Relaxed structures: LiAgCl2

In LiAgCl2, one Cl atom in 14 (next to 1 Ag and 3 Li) was replaced by O, Se or Te. All runs used one cell of 28 atoms, in which the atoms and the lattice relaxed.

O substituting for Cl (next to 1 Ag and 3 Li) in LiAgCl2 (R3m), 1 in 14, spin-polarized, relaxed in PBEsol (VASP):
{"group": "R3", "cell": {"a": 10.325, "c": 19.664}, "sites": [["Ag", "3a", 0, 0, 0.1664], ["Ag", "9b", 0.0578, 0.2445, 0.8565], ["Ag", "9b", 0.1382, 0.721, 0.1947], ["Cl", "3a", 0, 0, 0.5769], ["Cl", "9b", 0.0399, 0.2169, 0.2458], ["Cl", "9b", 0.0526, 0.2448, 0.7306], ["Cl", "9b", 0.1401, 0.722, 0.0675], ["Cl", "9b", 0.1526, 0.7229, 0.5822], ["Li", "3a", 0, 0, 0.6983], ["Li", "9b", 0.0524, 0.2365, 0.3672], ["Li", "9b", 0.1824, 0.7047, 0.7041], ["O", "3a", 0, 0, 0.0624]]}

Se substituting for Cl (next to 1 Ag and 3 Li) in LiAgCl2 (R3m), 1 in 14, spin-polarized, relaxed in PBEsol (VASP):
{"group": "R3", "cell": {"a": 10.597, "c": 19.701}, "sites": [["Ag", "3a", 0, 0, 0.1765], ["Ag", "9b", 0.05, 0.2374, 0.8627], ["Ag", "9b", 0.1568, 0.7372, 0.194], ["Cl", "3a", 0, 0, 0.5795], ["Cl", "9b", 0.0369, 0.2219, 0.2485], ["Cl", "9b", 0.0428, 0.2334, 0.7342], ["Cl", "9b", 0.1363, 0.7201, 0.5759], ["Cl", "9b", 0.1418, 0.7088, 0.0675], ["Li", "3a", 0, 0, 0.6998], ["Li", "9b", 0.0417, 0.2353, 0.3682], ["Li", "9b", 0.1281, 0.7199, 0.6956], ["Se", "3a", 0, 0, 0.0541]]}

Te substituting for Cl (next to 1 Ag and 3 Li) in LiAgCl2 (R3m), 1 in 14, spin-polarized, relaxed in PBEsol (VASP) (doubtful):
{"group": "R3", "cell": {"a": 10.667, "c": 19.756}, "sites": [["Ag", "3a", 0, 0, 0.8164], ["Ag", "9b", 0.0785, 0.8289, 0.4732], ["Ag", "9b", 0.1511, 0.4329, 0.8031], ["Cl", "3a", 0, 0, 0.4216], ["Cl", "9b", 0.0379, 0.8082, 0.5988], ["Cl", "9b", 0.0562, 0.7998, 0.0934], ["Cl", "9b", 0.1416, 0.4412, 0.4156], ["Cl", "9b", 0.1448, 0.4369, 0.9319], ["Li", "3a", 0, 0, 0.3018], ["Li", "9b", 0.0528, 0.609, 0.6419], ["Li", "9b", 0.1356, 0.4313, 0.2968], ["Te", "3a", 0, 0, 0.9463]]}
